Relaxed structures: Ca3Ir4Sn4

Films of Ca3Ir4Sn4 were cut with (001) or (100) faces. Each has the bulk's composition, and bare surfaces. The in-plane lattice was held at the bulk's, and all atoms relaxed.

Ca3Ir4Sn4 (I-43m), relaxed in PBEsol:
{"group": "I-43m", "cell": {"a": 7.97}, "sites": [["Ca", "6b", 0, 0, 0.5], ["Ir", "8c", 0.1249, 0.1249, 0.1249], ["Sn", "8c", 0.1936, 0.1936, 0.8064]]}

The (001) surface of Ca3Ir4Sn4 (I-43m), 8.0 Å film, relaxed in r2SCAN:
22
Lattice="8.004 0 0 0 8.004 0 0 0 20.0608" pbc="T T F"
Sn 2.523 2.523 6.375
Sn 5.481 5.481 6.375
Ir 5.014 2.99 7.087
Ir 2.99 5.014 7.087
Ca 4.002 0 7.916
Ca 0 4.002 7.916
Ca 0 0 8.193
Ir 3.017 3.017 9.022
Ir 4.987 4.987 9.022
Sn 5.585 2.419 9.535
Sn 2.419 5.585 9.535
Sn 1.583 1.583 10.525
Sn 6.421 6.421 10.525
Ir 7.019 0.985 11.039
Ir 0.985 7.019 11.039
Ca 4.002 4.002 11.868
Ca 4.002 0 12.145
Ca 0 4.002 12.145
Ir 1.012 1.012 12.974
Ir 6.992 6.992 12.974
Sn 6.525 1.479 13.686
Sn 1.479 6.525 13.686

The (001) surface of Ca3Ir4Sn4 (I-43m), 8.0 Å film, relaxed in PBEsol:
22
Lattice="7.9708 0 0 0 7.9708 0 0 0 20.0608" pbc="T T F"
Sn 2.501 2.501 6.38
Sn 5.47 5.47 6.38
Ir 4.988 2.982 7.098
Ir 2.982 4.988 7.098
Ca 3.985 0 7.938
Ca 0 3.985 7.938
Ca 0 0 8.22
Ir 3.01 3.01 9.017
Ir 4.961 4.961 9.017
Sn 5.568 2.403 9.541
Sn 2.403 5.568 9.541
Sn 1.583 1.583 10.519
Sn 6.388 6.388 10.519
Ir 6.995 0.975 11.044
Ir 0.975 6.995 11.044
Ca 3.985 3.985 11.841
Ca 3.985 0 12.123
Ca 0 3.985 12.123
Ir 1.003 1.003 12.963
Ir 6.968 6.968 12.963
Sn 6.486 1.484 13.681
Sn 1.484 6.486 13.681

The (100) surface of Ca3Ir4Sn4 (I-43m), 8.0 Å film, relaxed in r2SCAN:
22
Lattice="8.004 0 0 0 8.0036 0 0 0 20.0766" pbc="T T F"
Sn 2.523 2.522 6.383
Sn 5.481 5.481 6.383
Ir 5.014 2.99 7.095
Ir 2.99 5.013 7.095
Ca 4.002 0 7.924
Ca 0 4.002 7.923
Ca 0 0 8.2
Ir 3.017 3.017 9.03
Ir 4.987 4.987 9.03
Sn 5.585 2.419 9.543
Sn 2.419 5.584 9.543
Sn 1.583 1.582 10.533
Sn 6.421 6.421 10.533
Ir 7.019 0.985 11.047
Ir 0.985 7.018 11.047
Ca 4.002 4.002 11.876
Ca 4.002 0 12.154
Ca 0 4.002 12.152
Ir 1.012 1.011 12.981
Ir 6.992 6.992 12.981
Sn 6.525 1.48 13.694
Sn 1.479 6.524 13.694

The (100) surface of Ca3Ir4Sn4 (I-43m), 8.0 Å film, relaxed in PBEsol:
22
Lattice="7.9708 0 0 0 7.9694 0 0 0 20.0766" pbc="T T F"
Sn 2.501 2.5 6.388
Sn 5.47 5.469 6.388
Ir 4.989 2.982 7.106
Ir 2.982 4.988 7.106
Ca 3.985 0 7.947
Ca 0 3.985 7.945
Ca 0 0 8.228
Ir 3.01 3.009 9.025
Ir 4.96 4.96 9.025
Sn 5.568 2.403 9.549
Sn 2.402 5.567 9.549
Sn 1.583 1.582 10.527
Sn 6.388 6.387 10.527
Ir 6.996 0.976 11.052
Ir 0.975 6.994 11.052
Ca 3.985 3.985 11.849
Ca 3.985 0 12.132
Ca 0 3.985 12.13
Ir 1.003 1.003 12.971
Ir 6.967 6.967 12.971
Sn 6.487 1.485 13.689
Sn 1.484 6.485 13.689
